Relaxed structures: TaMnCo2

In TaMnCo2, a fraction x of the Ta atoms was replaced by V. Every composition used one cell of 16 atoms with 4 of these sites, and the atoms and the lattice relaxed.

TaMnCo2 (Fm-3m), spin-polarized, relaxed in PBEsol:
{"group": "Fm-3m", "cell": {"a": 5.877}, "sites": [["Co", "8c", 0.25, 0.25, 0.25], ["Mn", "4b", 0, 0, 0.5], ["Ta", "4a", 0, 0, 0]]}

TaMnCo2 (Fm-3m), spin-polarized, relaxed in HSE06:
{"group": "Fm-3m", "cell": {"a": 6.009}, "sites": [["Co", "8c", 0.25, 0.25, 0.25], ["Mn", "4b", 0, 0, 0.5], ["Ta", "4a", 0, 0, 0]]}

TaVMn2Co4 (P4/mmm), spin-polarized, relaxed in r2SCAN:
{"group": "P4/mmm", "cell": {"a": 4.137, "c": 5.856}, "sites": [["Co", "4i", 0, 0.5, 0.2411], ["Mn", "1b", 0, 0, 0.5], ["Mn", "1c", 0.5, 0.5, 0], ["Ta", "1d", 0.5, 0.5, 0.5], ["V", "1a", 0, 0, 0]]}

TaVMn2Co4 (P4/mmm), spin-polarized, relaxed in PBEsol:
{"group": "P4/mmm", "cell": {"a": 4.081, "c": 5.778}, "sites": [["Co", "4i", 0, 0.5, 0.2401], ["Mn", "1b", 0, 0, 0.5], ["Mn", "1c", 0.5, 0.5, 0], ["Ta", "1d", 0.5, 0.5, 0.5], ["V", "1a", 0, 0, 0]]}

TaV3Mn4Co8 (Pm-3m), spin-polarized, relaxed in r2SCAN:
{"group": "Pm-3m", "cell": {"a": 5.801}, "sites": [["Co", "8g", 0.2457, 0.2457, 0.2457], ["Mn", "1a", 0, 0, 0], ["Mn", "3c", 0, 0.5, 0.5], ["Ta", "1b", 0.5, 0.5, 0.5], ["V", "3d", 0, 0, 0.5]]}

TaV3Mn4Co8 (Pm-3m), spin-polarized, relaxed in PBEsol:
{"group": "Pm-3m", "cell": {"a": 5.721}, "sites": [["Co", "8g", 0.2453, 0.2453, 0.2453], ["Mn", "1a", 0, 0, 0], ["Mn", "3c", 0, 0.5, 0.5], ["Ta", "1b", 0.5, 0.5, 0.5], ["V", "3d", 0, 0, 0.5]]}

VMnCo2 (Fm-3m), spin-polarized, relaxed in r2SCAN:
{"group": "Fm-3m", "cell": {"a": 5.747}, "sites": [["Co", "8c", 0.25, 0.25, 0.25], ["Mn", "4b", 0, 0, 0.5], ["V", "4a", 0, 0, 0]]}

VMnCo2 (Fm-3m), spin-polarized, relaxed in PBEsol:
{"group": "Fm-3m", "cell": {"a": 5.666}, "sites": [["Co", "8c", 0.25, 0.25, 0.25], ["Mn", "4b", 0, 0, 0.5], ["V", "4a", 0, 0, 0]]}
